Computed properties of Mg3HfTi2Cu6 (Cmmm)

This crystal was derived from MgHfPd2 (P4/mmm) by replacing 66.7% of the Hf by Ti in an ordered pattern, then replacing Pd by Cu.

Our DFT code relaxed the cell in r2SCAN, with our DFT code's soft PAW datasets, plane waves to 500 eV, Gaussian smearing of 0.1 eV. That geometry also served for the hybrid HSE06 (our DFT code). A copy was also relaxed with PBEsol (our DFT code).

Computing times, on virtual CPUs of a shared AMD EPYC server
Method | k-points | One run
r2SCAN (our DFT code) | 7×5×7 | 2.1 min on 2 CPUs
r2SCAN (VASP) | 7×5×7 | not given
PBEsol (our DFT code) | 7×5×7 | 2 min on 1 CPU
HSE06 (our DFT code) | 7×5×7 | 1.7 min on 16 CPUs
One run is the wall time to compute the 12-atom cell from scratch, at fixed geometry with those k-points, plus any analysis of its bands, orbitals and charges, which differs between methods.

r2SCAN tends to overstate a metal's moments. HSE06 tends to make a metal's bands too wide and its moments too large, so a GGA is often nearer to measurement. The density of states is a broadened average over interpolated bands, and can be 20% or more from the value at the Fermi level itself. Bulk Mg3HfTi2Cu6 was computed with parallel spins. At its relaxed geometry under PBEsol, one antiparallel start ends within 15 meV per magnetic atom, so the true order is left open. That test may not hold for r2SCAN, which finds much larger moments.

Property | Method and value
Formation energy (eV/atom) | r2SCAN gives −0.082, PBEsol gives −0.074
Spin moment per atom (μB) | r2SCAN gives 0.14, HSE06 gives 0.18, PBEsol gives 0.09
Volume per atom (Å³) | r2SCAN gives 15.31, PBEsol gives 15.11
Density of states within 0.4 eV of E_F (states/eV per atom) | r2SCAN gives 0.55, HSE06 gives 0.39, PBEsol gives 0.67

It has no band gap in r2SCAN. It has none in HSE06 either.

At 0 K, the machine-learned potential MACE-MPA-0 finds no imaginary vibration in a supercell of 24 atoms.

The crystal is orthorhombic (Cmmm). Its primitive cell in POSCAR format:
Mg3HfTi2Cu6
1.0
-3.0882 -3.0882 0
0 0 -6.4189
6.1793 -3.0911 0
Mg Cu Ti Hf
3 6 2 1
Direct
0.0011 0 0.0021
0.3323 0 0.6646
0.6667 0 0.3333
0.4975 0.7355 0.995
0.8359 0.7355 0.6717
0.1667 0.738 0.3333
0.4975 0.2645 0.995
0.8359 0.2645 0.6717
0.1667 0.262 0.3333
0.9977 0.5 0.9954
0.3356 0.5 0.6713
0.6667 0.5 0.3333